Relaxed structures: Ni3Ag

In Ni3Ag, every Ag atom was replaced by Li, Cu or Cd. Each began in the structure of Ni3Ag, and the atoms and the lattice relaxed within its symmetry.

Ni3Ag (Pmm2), spin-polarized, relaxed in PBEsol (VASP):
{"group": "Pmm2", "cell": {"a": 2.575, "b": 4.156, "c": 4.499}, "sites": [["Ag", "1a", 0, 0, 0.0052], ["Ni", "1b", 0, 0.5, 0.3503], ["Ni", "1c", 0.5, 0, 0.5028], ["Ni", "1d", 0.5, 0.5, 0.8079]]}

Ni3Ag (Pmm2), spin-polarized, relaxed in LDA (our DFT code):
{"group": "Pmm2", "cell": {"a": 2.547, "b": 4.109, "c": 4.443}, "sites": [["Ag", "1a", 0, 0, 0.0049], ["Ni", "1b", 0, 0.5, 0.3505], ["Ni", "1c", 0.5, 0, 0.5024], ["Ni", "1d", 0.5, 0.5, 0.8085]]}

Ni3Li (Pmm2), spin-polarized, relaxed in LDA (our DFT code):
{"group": "Pmm2", "cell": {"a": 2.401, "b": 3.977, "c": 4.192}, "sites": [["Li", "1a", 0, 0, 0.9986], ["Ni", "1b", 0, 0.5, 0.3373], ["Ni", "1c", 0.5, 0, 0.4976], ["Ni", "1d", 0.5, 0.5, 0.8328]]}

Ni3Li (Pmm2), spin-polarized, relaxed in r2SCAN (our DFT code):
{"group": "Pmm2", "cell": {"a": 2.45, "b": 4.037, "c": 4.281}, "sites": [["Li", "1a", 0, 0, 0.0008], ["Ni", "1b", 0, 0.5, 0.3351], ["Ni", "1c", 0.5, 0, 0.4994], ["Ni", "1d", 0.5, 0.5, 0.8311]]}

Ni3Cu (Pmm2), spin-polarized, relaxed in PBEsol (VASP):
{"group": "Pmm2", "cell": {"a": 2.453, "b": 4.047, "c": 4.275}, "sites": [["Cu", "1a", 0, 0, 0.0013], ["Ni", "1b", 0, 0.5, 0.3351], ["Ni", "1c", 0.5, 0, 0.5009], ["Ni", "1d", 0.5, 0.5, 0.8291]]}

Ni3Cu (Pmm2), spin-polarized, relaxed in LDA (our DFT code):
{"group": "Pmm2", "cell": {"a": 2.425, "b": 4.001, "c": 4.221}, "sites": [["Cu", "1a", 0, 0, 0.001], ["Ni", "1b", 0, 0.5, 0.3351], ["Ni", "1c", 0.5, 0, 0.5005], ["Ni", "1d", 0.5, 0.5, 0.8297]]}

Ni3Cd (Pmm2), spin-polarized, relaxed in PBEsol (VASP) (doubtful):
{"group": "Pmm2", "cell": {"a": 2.649, "b": 4.184, "c": 4.517}, "sites": [["Cd", "1a", 0, 0, 0.002], ["Ni", "1b", 0, 0.5, 0.3596], ["Ni", "1c", 0.5, 0, 0.4982], ["Ni", "1d", 0.5, 0.5, 0.8066]]}

Ni3Cd (Pmm2), spin-polarized, relaxed in LDA (our DFT code):
{"group": "Pmm2", "cell": {"a": 2.612, "b": 4.133, "c": 4.439}, "sites": [["Cd", "1a", 0, 0, 0.001], ["Ni", "1b", 0, 0.5, 0.3584], ["Ni", "1c", 0.5, 0, 0.497], ["Ni", "1d", 0.5, 0.5, 0.8099]]}

Ni3Cd (Pmm2), spin-polarized, relaxed in r2SCAN (our DFT code) (doubtful):
{"group": "Pmm2", "cell": {"a": 2.643, "b": 4.199, "c": 4.581}, "sites": [["Cd", "1a", 0, 0, 0.0051], ["Ni", "1b", 0, 0.5, 0.361], ["Ni", "1c", 0.5, 0, 0.5017], ["Ni", "1d", 0.5, 0.5, 0.7985]]}

Ni3Cd (Pmm2), held on the lattice of Ni3Ag, spin-polarized, relaxed in PBEsol (VASP):
{"group": "Pmm2", "cell": {"a": 2.575, "b": 4.156, "c": 4.499}, "sites": [["Cd", "1a", 0, 0, 0.0049], ["Ni", "1b", 0, 0.5, 0.3545], ["Ni", "1c", 0.5, 0, 0.5013], ["Ni", "1d", 0.5, 0.5, 0.8056]]}

Ni3Cd (Pmm2), held on the lattice of Ni3Ag, spin-polarized, relaxed in LDA (our DFT code):
{"group": "Pmm2", "cell": {"a": 2.547, "b": 4.109, "c": 4.442}, "sites": [["Cd", "1a", 0, 0, 0.0044], ["Ni", "1b", 0, 0.5, 0.354], ["Ni", "1c", 0.5, 0, 0.5005], ["Ni", "1d", 0.5, 0.5, 0.8074]]}

Ni3Cd (Pmm2), held on the lattice of Ni3Ag, spin-polarized, relaxed in r2SCAN (our DFT code) (doubtful):
{"group": "Pmm2", "cell": {"a": 2.586, "b": 4.159, "c": 4.584}, "sites": [["Cd", "1a", 0, 0, 0.0075], ["Ni", "1b", 0, 0.5, 0.3573], ["Ni", "1c", 0.5, 0, 0.5039], ["Ni", "1d", 0.5, 0.5, 0.7975]]}
